Relaxed structures: K3NaZn2Sn2

One point defect at a time was put into K3NaZn2Sn2: Zn-on-Na antisite; K vacancy (site 3 of 3). The perfect cell has 32 atoms. Its lattice was held, and the atoms relaxed.

K3NaZn2Sn2 (Pm), relaxed in r2SCAN+D3(BJ)-ATM:
{"group": "Pm", "cell": {"a": 6.425, "b": 6.033, "c": 6.909, "beta": 104.63}, "sites": [["K", "1a", 0.0154, 0, 0.0002], ["K", "1a", 0.6481, 0, 0.3249], ["K", "1b", 0.9219, 0.5, 0.635], ["Na", "1b", 0.2772, 0.5, 0.3093], ["Sn", "1a", 0.2113, 0, 0.5431], ["Sn", "1b", 0.6875, 0.5, 0.0777], ["Zn", "2c", 0.4667, 0.2446, 0.8034]]}

K3NaZn2Sn2 (Pm), relaxed in HISS:
{"group": "Pm", "cell": {"a": 6.586, "b": 6.146, "c": 6.986, "beta": 104.54}, "sites": [["K", "1a", 0.3519, 0, 0.6716], ["K", "1a", 0.9879, 0, 0.9968], ["K", "1b", 0.0751, 0.5, 0.3693], ["Na", "1b", 0.7189, 0.5, 0.6968], ["Sn", "1a", 0.7863, 0, 0.4506], ["Sn", "1b", 0.3113, 0.5, 0.9281], ["Zn", "2c", 0.5369, 0.2467, 0.195]]}

A neutral Zn-on-Na antisite in K3NaZn2Sn2 (Pm), 32-atom cell, relaxed in r2SCAN:
32
Lattice="-4.7482 -6.085 -6.7205 4.7482 -6.085 6.7205 -8.2407 0 6.7656" pbc="T T T"
Sn -4.327 -5.517 -3.18
Zn -3.128 -7.119 -1.5
Zn -3.017 -4.433 -1.176
K -6.419 -5.855 -0.007
Sn -2.671 -9.127 0.075
Sn -1.887 -3.042 0.7
Na -5.465 -9.127 1.902
K -2.805 -6.152 2.032
K -9.351 -6.108 2.299
Na -4.793 -3.042 2.474
Zn 1.513 -9.127 2.815
Sn 0.422 -6.653 3.541
Sn -5.97 -6.097 3.621
K -2.04 -9.127 3.973
K -8.146 -9.127 4.236
K -8.019 -3.042 4.399
K -1.237 -3.042 4.42
Zn 1.621 -5.051 5.22
Zn -4.808 -4.663 5.44
Zn -4.808 -1.422 5.44
Zn -5.036 -10.69 5.51
Zn 1.732 -7.737 5.545
Zn -5.036 -7.565 5.51
K -1.671 -6.315 6.714
K -8.057 -11.774 6.83
K -8.057 -6.481 6.83
Sn -3.872 -3.042 7.22
Sn -4.584 -9.127 7.521
Na -6.966 -3.042 8.556
K 1.943 -6.018 8.752
K -4.603 -6.062 9.02
Sn -1.222 -6.073 10.341

A neutral Zn-on-Na antisite in K3NaZn2Sn2 (Pm), 32-atom cell, relaxed in PBEsol:
32
Lattice="-4.7152 -6.0129 -6.6345 4.7152 -6.0129 6.6345 -8.1847 0 6.68" pbc="T T T"
Sn -4.323 -5.49 -3.169
Zn -3.103 -7.051 -1.47
Zn -2.995 -4.38 -1.197
K -6.386 -5.79 -0.015
Sn -2.599 -9.019 0.127
Sn -1.86 -3.006 0.683
Na 1.285 -3.006 1.816
Na -5.393 -9.019 1.904
K -2.81 -6.059 2.011
K -9.304 -6.045 2.282
Na -4.791 -3.006 2.405
Zn 1.505 -9.019 2.804
Sn 0.392 -6.536 3.465
Sn -5.952 -6.028 3.549
K -1.992 -9.019 3.931
K -8.08 -9.019 4.194
K -7.943 -3.006 4.35
K -1.249 -3.006 4.371
Zn 1.612 -4.975 5.165
Zn -4.992 -10.555 5.435
Zn 1.72 -7.646 5.438
Zn -4.992 -7.484 5.435
Zn -4.767 -4.614 5.368
Zn -4.767 -1.399 5.368
K -1.671 -6.236 6.619
K -7.993 -11.669 6.722
K -7.993 -6.369 6.722
Sn -3.828 -3.006 7.152
Sn -4.572 -9.019 7.471
K 1.905 -5.967 8.645
K -4.589 -5.981 8.916
Sn -1.237 -5.998 10.183

A neutral Zn-on-Na antisite in K3NaZn2Sn2 (Pm), 32-atom cell, relaxed in r2SCAN+D3(BJ)-ATM:
32
Lattice="-4.7004 -6.0334 -6.6709 4.7004 -6.0334 6.6709 -8.1499 0 6.7103" pbc="T T T"
Sn -4.292 -5.489 -3.171
Zn -3.093 -7.074 -1.492
Zn -2.987 -4.398 -1.179
K -6.345 -5.818 -0.015
Sn -2.628 -9.05 0.104
Sn -1.863 -3.017 0.696
Na 1.26 -3.017 1.826
Na -5.41 -9.05 1.901
K -2.777 -6.098 2.022
K -9.246 -6.063 2.277
Na -4.781 -3.017 2.408
Zn 1.514 -9.05 2.784
Sn 0.409 -6.578 3.5
Sn -5.915 -6.045 3.58
K -2.021 -9.05 3.962
K -8.067 -9.05 4.22
K -7.93 -3.017 4.363
K -1.252 -3.017 4.386
Zn 1.608 -4.992 5.179
Zn -4.751 -4.619 5.393
Zn -4.751 -1.414 5.393
Zn -4.968 -10.599 5.461
Zn 1.714 -7.668 5.492
Zn -4.968 -7.501 5.461
K -1.645 -6.249 6.656
K -7.97 -11.704 6.763
K -7.97 -6.396 6.763
Sn -3.822 -3.017 7.181
Sn -4.487 -9.05 7.47
K 1.924 -5.968 8.693
K -4.546 -6.004 8.948
Sn -1.215 -6.022 10.251

A neutral Zn-on-Na antisite in K3NaZn2Sn2 (Pm), 32-atom cell, relaxed in HSE06:
32
Lattice="-4.8821 -6.1512 -6.74 4.8821 -6.1512 6.74 -8.3402 0 6.6915" pbc="T T T"
Sn -4.442 -5.619 -3.168
Zn -3.236 -7.296 -1.539
Zn -3.077 -4.486 -1.2
K -6.559 -5.945 -0.026
Sn -2.628 -9.227 0.105
Sn -1.888 -3.076 0.663
Na -5.483 -9.227 1.834
K -2.878 -6.203 2.057
K -9.534 -6.177 2.24
Na -4.859 -3.076 2.359
Zn 1.639 -9.227 2.814
Sn 0.44 -6.684 3.572
Sn -6.095 -6.138 3.593
K -1.957 -9.227 3.973
K -8.229 -9.227 4.146
K -8.114 -3.076 4.292
K -1.259 -3.076 4.357
Zn 1.646 -5.006 5.201
Zn -4.874 -4.672 5.391
Zn -4.874 -1.479 5.391
Zn -5.114 -10.797 5.453
Zn 1.805 -7.817 5.54
Zn -5.114 -7.657 5.453
K -1.677 -6.358 6.714
K -8.184 -11.938 6.761
K -8.184 -6.515 6.761
Sn -3.825 -3.076 7.175
Sn -4.557 -9.227 7.466
Na -6.995 -3.076 8.423
K 2.004 -6.1 8.797
K -4.652 -6.125 8.98
Sn -1.213 -6.164 10.333

A neutral K vacancy (site 3 of 3) in K3NaZn2Sn2 (Pm), 32-atom cell, spin-polarized, relaxed in r2SCAN:
31
Lattice="-4.7482 -6.085 -6.7205 4.7482 -6.085 6.7205 -8.2407 0 6.7656" pbc="T T T"
Sn -4.315 -6.199 -3.237
Zn -3.293 -4.629 -1.488
Zn -3.132 -7.572 -1.381
K -6.282 -6.03 0.04
Sn -2.194 -9.127 0.455
Sn -2.863 -3.042 0.488
Na 1.221 -9.127 1.813
Na -5.266 -9.127 2.104
K -2.852 -6.107 2.144
K -9.221 -5.916 2.364
Na -5.836 -3.042 2.587
Sn 0.433 -5.971 3.483
Sn -5.95 -6.099 3.778
K -1.578 -9.127 4.203
K -1.687 -3.042 4.176
K -7.958 -9.127 4.498
Zn 1.455 -7.54 5.232
Zn 1.616 -4.598 5.34
Zn -4.779 -10.675 5.493
Zn -4.779 -7.58 5.493
Zn -4.788 -4.601 5.548
Zn -4.788 -1.484 5.548
K -8.21 -5.504 6.569
K -8.21 -0.581 6.569
K -1.534 -6.14 6.76
Sn -3.758 -9.127 7.25
Sn -3.78 -3.042 7.351
K 1.896 -6.063 8.865
K -4.473 -6.254 9.085
Na -6.558 -3.042 9.142
Sn -1.202 -6.071 10.498

A neutral K vacancy (site 3 of 3) in K3NaZn2Sn2 (Pm), 32-atom cell, spin-polarized, relaxed in PBEsol:
31
Lattice="-4.7152 -6.0129 -6.6345 4.7152 -6.0129 6.6345 -8.1847 0 6.68" pbc="T T T"
Sn -4.304 -6.108 -3.226
Zn -3.26 -4.558 -1.469
Zn -3.107 -7.466 -1.37
K -6.229 -5.959 0.033
Sn -2.183 -9.019 0.47
Sn -2.846 -3.006 0.537
Na 1.229 -9.019 1.781
Na -5.224 -9.019 2.101
K -2.858 -6.044 2.144
K -9.18 -5.846 2.323
Na -5.751 -3.006 2.563
Sn 0.412 -5.918 3.409
Sn -5.951 -6.038 3.718
K -1.553 -9.019 4.15
K -1.644 -3.006 4.145
K -7.926 -9.019 4.453
Zn 1.456 -7.468 5.166
Zn 1.608 -4.56 5.265
Zn -4.734 -10.534 5.413
Zn -4.734 -7.505 5.413
Zn -4.751 -4.554 5.473
Zn -4.751 -1.459 5.473
K -8.166 -5.421 6.471
K -8.166 -0.592 6.471
K -1.514 -6.067 6.668
Sn -3.684 -9.019 7.174
Sn -3.73 -3.006 7.27
K 1.858 -5.982 8.779
K -4.465 -6.18 8.958
Na -6.522 -3.006 9.004
Sn -1.236 -5.988 10.352

A neutral K vacancy (site 3 of 3) in K3NaZn2Sn2 (Pm), 32-atom cell, spin-polarized, relaxed in r2SCAN+D3(BJ)-ATM:
31
Lattice="-4.7004 -6.0334 -6.6709 4.7004 -6.0334 6.6709 -8.1499 0 6.7103" pbc="T T T"
Sn -4.279 -6.142 -3.227
Zn -3.248 -4.578 -1.487
Zn -3.093 -7.506 -1.376
K -6.203 -5.978 0.038
Sn -2.157 -9.05 0.462
Sn -2.83 -3.017 0.503
Na 1.201 -9.05 1.792
Na -5.213 -9.05 2.081
K -2.823 -6.06 2.132
K -9.123 -5.87 2.345
Na -5.76 -3.017 2.564
Sn 0.421 -5.925 3.444
Sn -5.894 -6.048 3.741
K -1.675 -3.017 4.144
K -1.573 -9.05 4.17
K -7.885 -9.05 4.45
Zn 1.452 -7.488 5.184
Zn 1.608 -4.561 5.295
Zn -4.727 -10.584 5.46
Zn -4.727 -7.516 5.46
Zn -4.73 -4.561 5.509
Zn -4.73 -1.472 5.509
K -8.128 -5.465 6.511
K -8.128 -0.569 6.511
K -1.502 -6.089 6.709
Sn -3.702 -9.05 7.215
Sn -3.718 -3.017 7.311
K 1.878 -6.007 8.803
K -4.423 -6.197 9.016
Na -6.507 -3.017 9.04
Sn -1.193 -6.019 10.412

A neutral K vacancy (site 3 of 3) in K3NaZn2Sn2 (Pm), 32-atom cell, spin-polarized, relaxed in HSE06:
31
Lattice="-4.8821 -6.1512 -6.74 4.8821 -6.1512 6.74 -8.3402 0 6.6915" pbc="T T T"
Sn -4.444 -6.274 -3.185
Zn -3.345 -4.678 -1.474
Zn -3.201 -7.689 -1.357
K -6.479 -6.114 0.008
Sn -2.105 -9.227 0.447
Sn -2.657 -3.076 0.449
Na -5.256 -9.227 1.995
K -2.911 -6.163 2.154
K -9.409 -5.936 2.346
Na -6.004 -3.076 2.521
Sn 0.439 -6.028 3.555
Sn -6.079 -6.151 3.709
K -1.67 -3.076 4.139
K -1.533 -9.227 4.175
K -8.055 -9.227 4.317
Zn 1.537 -7.624 5.266
Zn -4.853 -10.786 5.405
Zn -4.853 -7.668 5.405
Zn 1.681 -4.613 5.383
Zn -4.872 -4.633 5.477
Zn -4.872 -1.518 5.477
K -8.277 -5.66 6.55
K -8.277 -0.491 6.55
K -1.597 -6.189 6.748
Sn -3.801 -9.227 7.174
Sn -3.786 -3.076 7.284
Na -7.051 -9.227 8.392
K 1.971 -6.14 8.894
Na -6.607 -3.076 9.023
K -4.527 -6.366 9.086
Sn -1.197 -6.151 10.449
